Crystal record: V4Ni4PbSi3 (P-43m)

This crystal was derived from VCoSi (F-43m; itself made from CoSi2 by substitution) by replacing 25% of the Si by Sn in an ordered pattern, then replacing Co by Ni, then replacing Sn by Pb.

We optimised the atoms and lattice with plane-wave PBE in VASP, keeping the symmetry. For comparison we relaxed it with the machine-learned potential MACE-MPA-0.

Computing times, on virtual CPUs of a shared server
Method | k-points | One run
PBE (VASP) | 6×6×6 | 2.2 min on 4 CPUs
r2SCAN (VASP) | 6×6×6 | 8.4 min on 6 CPUs
MACE-MPA-0 | n/a | under 1 s on 1 CPU
One run is the wall time to compute the 12-atom cell from scratch, at fixed geometry with those k-points, plus any analysis of its bands, orbitals and charges, which differs between methods.

The density of states is a broadened average over interpolated bands, and can be 20% or more from the value at the Fermi level itself. The spins were started parallel, and another order may lie lower.

The crystal is cubic (P-43m). Its primitive cell in fractional coordinates:
a, b, c = 5.617, 5.617, 5.617 Å; α, β, γ = 90°, 90°, 90°
Pb 0.25 0.25 0.25
Si 0.25 0.75 0.75
Si 0.75 0.25 0.75
Si 0.75 0.75 0.25
V 0.75 0.75 0.75
V 0.75 0.25 0.25
V 0.25 0.75 0.25
V 0.25 0.25 0.75
Ni 0.9827 0.9827 0.9827
Ni 0.9827 0.5173 0.5173
Ni 0.5173 0.9827 0.5173
Ni 0.5173 0.5173 0.9827

At 0 K, MACE-MPA-0 finds no imaginary vibration at the zone centre.

Property | Method and value
Formation energy (eV/atom) | PBE gives −0.146, MACE-MPA-0 gives −0.132
Spin moment per atom (μB) | PBE gives 0.33
Volume per atom (Å³) | PBE gives 14.77, MACE-MPA-0 gives 14.78
Bulk modulus (GPa) | MACE-MPA-0 gives 138
Density of states within 0.4 eV of E_F (states/eV per atom) | PBE gives 0.90

It has no band gap in PBE, and the states at the Fermi level are mainly V d.